Relaxed structures: PbVCSn

In PbVCSn, every V atom was replaced by Ti or Hf. Each began in the structure of PbVCSn, and the atoms and the lattice relaxed within its symmetry.

PbVCSn (Pmm2), unstable to distortion according to a learned potential, relaxed in PBE+D3(BJ) (VASP):
{"group": "Pmm2", "cell": {"a": 3.138, "b": 3.276, "c": 8.302}, "sites": [["C", "1d", 0.5, 0.5, 0.4647], ["Pb", "1a", 0, 0, 0.0462], ["Sn", "1c", 0.5, 0, 0.6504], ["V", "1b", 0, 0.5, 0.3387]]}

PbHfCSn (Pmm2), held on the lattice of PbVCSn, relaxed in PBE+D3(BJ) (VASP):
{"group": "Pmm2", "cell": {"a": 3.138, "b": 3.275, "c": 8.303}, "sites": [["C", "1d", 0.5, 0.5, 0.4935], ["Hf", "1b", 0, 0.5, 0.3308], ["Pb", "1a", 0, 0, 0.0131], ["Sn", "1c", 0.5, 0, 0.6627]]}
